Computed properties of AgCuAl (P3m1)

The starting structure is that of Ag (Fm-3m), with 1/3 of the Ag replaced by Cu and 1/3 of the Ag replaced by Al in one ordered arrangement.

The geometry is from PBEsol (VASP, 500 eV cutoff) under symmetry constraints. Values from the machine-learned potential PET-MAD-S 1.6 follow a separate relaxation.

Computing times, on virtual CPUs of a shared server
Method | k-points | One run
PBEsol (VASP) | 14×14×6 | 66 s on 1 CPU
PET-MAD-S 1.6 | n/a | under 1 s on 1 CPU
One run is the wall time to compute the 3-atom cell from scratch, at fixed geometry with those k-points, plus any analysis of its bands, orbitals and charges, which differs between methods.

The density of states is a broadened average over interpolated bands, and can be 20% or more from the value at the Fermi level itself. The Fermi velocity is from interpolated bands, which at times puts it 10 to 20% too low.

The crystal is trigonal (P3m1). Its primitive cell in POSCAR format:
AgCuAl
1.0
2.8056 0 0
-1.4028 2.4298 0
0 0 6.4017
Al Cu Ag
1 1 1
Direct
0 0 0.9842
0.6667 0.3333 0.6787
0.3333 0.6667 0.3372

At 0 K, PET-MAD-S 1.6 finds no imaginary vibration in a supercell of 12 atoms.

Formation energy (eV/atom): PBEsol gives −0.033, PET-MAD-S 1.6 gives 0.006
Volume per atom (Å³): PBEsol gives 14.55, PET-MAD-S 1.6 gives 14.83
Bulk modulus (GPa): PBEsol gives 120, PET-MAD-S 1.6 gives 102
Density of states at E_F (states/eV per atom): PBEsol gives 0.30
Shear modulus (GPa): PBEsol gives 39, PET-MAD-S 1.6 gives 35
Debye temperature from elasticity (K): PBEsol gives 313, PET-MAD-S 1.6 gives 295
Mean Fermi velocity (10⁵ m/s): PBEsol gives 9.3

It has no band gap in PBEsol.